Relaxed structures: CsRbAl2S4

A uniaxial stress strained CsRbAl2S4 along [010]. Positive strain is tensile. Indices refer to the conventional cell of the ordered crystal (C2). The atoms and the rest of the lattice relaxed, so that the only stress is the imposed one.

CsRbAl2S4 (C2), relaxed in MS0 (VASP):
{"group": "C2", "cell": {"a": 7.571, "b": 12.13, "c": 5.796, "beta": 112.81}, "sites": [["Al", "2a", 0, 0.4961, 0], ["Al", "2b", 0, 0.5032, 0.5], ["Cs", "2b", 0, 0.1457, 0.5], ["Rb", "2a", 0, 0.8555, 0], ["S", "4c", 0.1772, 0.5984, 0.8457], ["S", "4c", 0.1784, 0.4014, 0.346]]}

CsRbAl2S4 (C2), -1% uniaxial strain along [010], relaxed in r2SCAN (our DFT code):
{"group": "C2", "cell": {"a": 7.504, "b": 11.986, "c": 5.77, "beta": 112.73}, "sites": [["Al", "2a", 0, 0.4963, 0], ["Al", "2b", 0, 0.503, 0.5], ["Cs", "2b", 0, 0.1449, 0.5], ["Rb", "2a", 0, 0.8562, 0], ["S", "4c", 0.1796, 0.6002, 0.8459], ["S", "4c", 0.181, 0.3996, 0.3463]]}

CsRbAl2S4 (C2), -1% uniaxial strain along [010], relaxed in PBEsol (our DFT code):
{"group": "C2", "cell": {"a": 7.425, "b": 11.746, "c": 5.748, "beta": 112.92}, "sites": [["Al", "2a", 0, 0.496, 0], ["Al", "2b", 0, 0.5036, 0.5], ["Cs", "2b", 0, 0.1434, 0.5], ["Rb", "2a", 0, 0.8573, 0], ["S", "4c", 0.1836, 0.6025, 0.8487], ["S", "4c", 0.1842, 0.3973, 0.3487]]}

CsRbAl2S4 (C2), -1% uniaxial strain along [010], relaxed in MS0 (VASP):
{"group": "C2", "cell": {"a": 7.614, "b": 12.005, "c": 5.801, "beta": 112.91}, "sites": [["Al", "2a", 0, 0.496, 0], ["Al", "2b", 0, 0.5036, 0.5], ["Cs", "2b", 0, 0.1448, 0.5], ["Rb", "2a", 0, 0.8556, 0], ["S", "4c", 0.1768, 0.5992, 0.8464], ["S", "4c", 0.1779, 0.4008, 0.3468]]}

CsRbAl2S4 (C2), -2% uniaxial strain along [010], relaxed in r2SCAN (our DFT code):
{"group": "C2", "cell": {"a": 7.543, "b": 11.865, "c": 5.773, "beta": 112.78}, "sites": [["Al", "2a", 0, 0.4962, 0], ["Al", "2b", 0, 0.5033, 0.5], ["Cs", "2b", 0, 0.1439, 0.5], ["Rb", "2a", 0, 0.8566, 0], ["S", "4c", 0.1793, 0.6009, 0.8465], ["S", "4c", 0.1805, 0.3991, 0.3468]]}

CsRbAl2S4 (C2), -2% uniaxial strain along [010], relaxed in PBEsol (our DFT code):
{"group": "C2", "cell": {"a": 7.463, "b": 11.627, "c": 5.753, "beta": 112.98}, "sites": [["Al", "2a", 0, 0.4959, 0], ["Al", "2b", 0, 0.5039, 0.5], ["Cs", "2b", 0, 0.1424, 0.5], ["Rb", "2a", 0, 0.8577, 0], ["S", "4c", 0.1833, 0.6032, 0.8493], ["S", "4c", 0.1837, 0.3968, 0.3493]]}

CsRbAl2S4 (C2), -2% uniaxial strain along [010], relaxed in MS0 (VASP):
{"group": "C2", "cell": {"a": 7.658, "b": 11.884, "c": 5.806, "beta": 113.03}, "sites": [["Al", "2a", 0, 0.496, 0], ["Al", "2b", 0, 0.5039, 0.5], ["Cs", "2b", 0, 0.1437, 0.5], ["Rb", "2a", 0, 0.856, 0], ["S", "4c", 0.1765, 0.5999, 0.8473], ["S", "4c", 0.1774, 0.4003, 0.3475]]}

CsRbAl2S4 (C2), -3% uniaxial strain along [010], relaxed in r2SCAN (our DFT code):
{"group": "C2", "cell": {"a": 7.585, "b": 11.744, "c": 5.778, "beta": 112.86}, "sites": [["Al", "2a", 0, 0.4961, 0], ["Al", "2b", 0, 0.5036, 0.5], ["Cs", "2b", 0, 0.1428, 0.5], ["Rb", "2a", 0, 0.8572, 0], ["S", "4c", 0.1789, 0.6017, 0.8472], ["S", "4c", 0.1799, 0.3985, 0.3474]]}

CsRbAl2S4 (C2), -3% uniaxial strain along [010], relaxed in PBEsol (our DFT code):
{"group": "C2", "cell": {"a": 7.509, "b": 11.509, "c": 5.758, "beta": 113.1}, "sites": [["Al", "2a", 0, 0.4958, 0], ["Al", "2b", 0, 0.5043, 0.5], ["Cs", "2b", 0, 0.1413, 0.5], ["Rb", "2a", 0, 0.8583, 0], ["S", "4c", 0.1828, 0.604, 0.8502], ["S", "4c", 0.1831, 0.3962, 0.3501]]}

CsRbAl2S4 (C2), -3% uniaxial strain along [010], relaxed in MS0 (VASP):
{"group": "C2", "cell": {"a": 7.707, "b": 11.762, "c": 5.812, "beta": 113.2}, "sites": [["Al", "2a", 0, 0.4958, 0], ["Al", "2b", 0, 0.5042, 0.5], ["Cs", "2b", 0, 0.1427, 0.5], ["Rb", "2a", 0, 0.8567, 0], ["S", "4c", 0.1761, 0.6006, 0.8483], ["S", "4c", 0.1768, 0.3997, 0.3486]]}

CsRbAl2S4 (C2), -3% uniaxial strain along [010], other dimensions held, relaxed in r2SCAN (our DFT code):
{"group": "C2", "cell": {"a": 7.469, "b": 11.744, "c": 5.766, "beta": 112.71}, "sites": [["Al", "2a", 0, 0.496, 0], ["Al", "2b", 0, 0.5035, 0.5], ["Cs", "2b", 0, 0.1435, 0.5], ["Rb", "2a", 0, 0.8569, 0], ["S", "4c", 0.1807, 0.602, 0.8464], ["S", "4c", 0.182, 0.398, 0.3466]]}

CsRbAl2S4 (C2), -3% uniaxial strain along [010], other dimensions held, relaxed in PBEsol (our DFT code):
{"group": "C2", "cell": {"a": 7.389, "b": 11.509, "c": 5.744, "beta": 112.88}, "sites": [["Al", "2a", 0, 0.4957, 0], ["Al", "2b", 0, 0.5041, 0.5], ["Cs", "2b", 0, 0.142, 0.5], ["Rb", "2a", 0, 0.8581, 0], ["S", "4c", 0.1847, 0.6044, 0.8491], ["S", "4c", 0.1852, 0.3957, 0.349]]}

CsRbAl2S4 (C2), -3% uniaxial strain along [010], other dimensions held, relaxed in MS0 (VASP):
{"group": "C2", "cell": {"a": 7.576, "b": 11.762, "c": 5.796, "beta": 112.85}, "sites": [["Al", "2a", 0, 0.4957, 0], ["Al", "2b", 0, 0.504, 0.5], ["Cs", "2b", 0, 0.1434, 0.5], ["Rb", "2a", 0, 0.8566, 0], ["S", "4c", 0.178, 0.6009, 0.8469], ["S", "4c", 0.1789, 0.3992, 0.347]]}
